Tetragonal LaCo2Ga2 from first principles

LaCo2Ga2 was derived from LaRh2Ga2 (P4/nmm) by replacing Rh by Co.

Method
The geometry is from r2SCAN (our DFT code, 500 eV cutoff) under symmetry constraints. Values from the hybrid HSE06 (our DFT code), PBEsol (our DFT code) and the machine-learned potential PET-OMat-S follow a separate relaxation.

Computing times, on virtual CPUs of a shared AMD EPYC server
Method | k-points | One run
r2SCAN (our DFT code) | 8×8×4 | 70 s on 1 CPU
PBEsol (our DFT code) | 8×8×4 | 40 s on 1 CPU
r2SCAN+rVV10 (our DFT code) | 8×8×4 | 53 s on 1 CPU
MS-B86bl (VASP) | 8×8×4 | not given
HSE06 (our DFT code) | 8×8×4 | 52 s on 8 CPUs
PET-OMat-S | n/a | under 1 s on 1 CPU
One run is the wall time to compute the 10-atom cell from scratch, at fixed geometry with those k-points, plus any analysis of its bands, orbitals and charges, which differs between methods.

The properties listed below are for a state with no moment on Co. HSE06 tends to make a metal's bands too wide and its moments too large, so a GGA is often nearer to measurement. The density of states is a broadened average over interpolated bands, and can be 20% or more from the value at the Fermi level itself.

Structure
The crystal is tetragonal (P4/nmm). Its primitive cell in extended XYZ format, in Å:
10
Lattice="4.1687 0 0 0 4.1687 0 0 0 9.7862" pbc="T T T"
Ga 0 0 4.893
Ga 2.084 2.084 4.893
Ga 2.084 0 8.628
Ga 0 2.084 1.158
Co 0 0 0
Co 2.084 2.084 0
Co 2.084 0 6.151
Co 0 2.084 3.635
La 2.084 0 2.342
La 0 2.084 7.444

Stability
At 0 K, PBEsol finds no imaginary vibration at the zone centre.

Properties
Property | r2SCAN | HSE06 | PBEsol | PET-OMat-S
Formation energy (eV/atom) | −0.282 | −0.139 | −0.383 | −0.363
Volume per atom (Å³) | 17.01 | 16.94 | 16.59 | 17.40
Bulk modulus (GPa) | n/a | n/a | 118 | 100
Density of states at E_F (states/eV per atom) | 0.62 | 0.44 | 0.65 | n/a
Shear modulus (GPa) | n/a | n/a | 37 | 23
Debye temperature from elasticity (K) | n/a | n/a | 282 | 228
Highest phonon at Γ (cm⁻¹) | n/a | n/a | 269 | 248

It has no band gap in r2SCAN, and the states at the Fermi level are mainly Co d and Ga p. It has none in HSE06 either. r2SCAN in the program GPAW has no result, as it didn't converge within the allowed steps.